Computed properties of Sr2TaNbN2O4 (I4)

Sr2TaNbN2O4 was derived from SrNbNO2 (I4cm) by replacing 50% of the Nb by Ta in an ordered pattern.

The geometry is from HSE06 (VASP, 520 eV cutoff) under symmetry constraints. Single-point runs followed with RPA@r2SCAN (VASP). Values from r2SCAN (VASP) follow a separate relaxation.

Computing times, on virtual CPUs of a shared Intel Xeon server
Method | k-points | One run
HSE06 (VASP) | 2×2×2 | not given
r2SCAN (VASP) | 7×7×7 | not given
TPSS (VASP) | 7×7×7 | not given
MS-B86bl (VASP) | 7×7×7 | not given
TPSSh (VASP) | 3×3×3 | not given
RPA@r2SCAN (VASP) | n/a | not given
PBEsol+DMFT (w2dynamics) | 8×8×8 | 14 min on 8 CPUs
One run is the wall time to compute the 10-atom cell from scratch, at fixed geometry with those k-points, plus any analysis of its bands, orbitals and charges, which differs between methods. Semilocal runs correct the energies, forces and stresses of HSE06 (VASP) and TPSSh (VASP) for a coarse k-mesh, and a single run's time leaves them out. The RPA's time for a cell covers about twenty starts of its program, on the primitive cell and several k-meshes, which count as one run. DMFT's k-points and times are for primitive cells, which can have fewer atoms, and one run covers its bands and all the iterations of its loop.

The RPA's numerical error is about 5 meV per atom in a crystal with a clear gap and 15 in one without, or at times three times that, so it doesn't resolve smaller differences. The HSE06 k-mesh is coarse, which can put its gap about 0.1 eV off. A review of the runs doubts the band gap, volume per atom and formation energy from TPSS (VASP), as the pseudopotential, basis or grid may have caused an error.

Property | Method and value
Band gap (eV) | HSE06 gives 2.75, r2SCAN gives 1.78
Formation energy (eV/atom) | HSE06 gives −2.459, r2SCAN gives −2.631, RPA@r2SCAN gives −2.516
Volume per atom (Å³) | HSE06 gives 13.25, r2SCAN gives 13.34
Bulk modulus (GPa) | HSE06 gives 127, r2SCAN gives 133
Harmonic-mean electron mass (m_e) | r2SCAN gives 0.582
Harmonic-mean hole mass (m_e) | r2SCAN gives 0.53

In HSE06 the conduction edge is mainly Nb d and Ta d. Local-orbital LDA in the program SIESTA disagrees on the band gap, giving 0.93 eV. Dynamical mean-field theory (PBEsol+DMFT in w2dynamics; U = 3.1 eV and J = 0.48 eV on Nb d; a static U of 6 eV on N p and 8 eV on O p) describes the paramagnet at 600 K. Such results depend on U and J, and a gap is typically 0.6 eV off. The paramagnet is an insulator, whose states are 2% Nb d just below the gap and 63% just above. It has a gap of about 2.2 eV and no large unscreened d moment.

At 0 K, PBEsol in the program VASP finds no imaginary vibration at the zone centre. In RPA@r2SCAN (VASP), at the HSE06 geometry, this crystal's energy of mixing from SrNbNO2 and SrTaNO2 in the I4cm structure is 1.3 meV/atom. Between two structures, the frozen 4f shell of Ta can add up to 5 meV per atom for each 1% by which their volumes differ.

{"space_group": "I4 (No. 79)", "abc_angstrom": [5.571, 5.571, 8.537], "angles": [90, 90, 90], "sites": [["N", "2a", 0, 0, 0.0229], ["N", "2a", 0, 0, 0.5264], ["O", "8c", 0.2951, 0.2037, 0.2692], ["Sr", "4b", 0, 0.5, 0.0008], ["Ta", "2a", 0, 0, 0.2392], ["Nb", "2a", 0, 0, 0.7399]]}

Ta has 2 N at 1.85 to 2.45 and 4 O at 2.01 Å; Nb has 2 N at 1.82 to 2.42 and 4 O at 2.02 Å.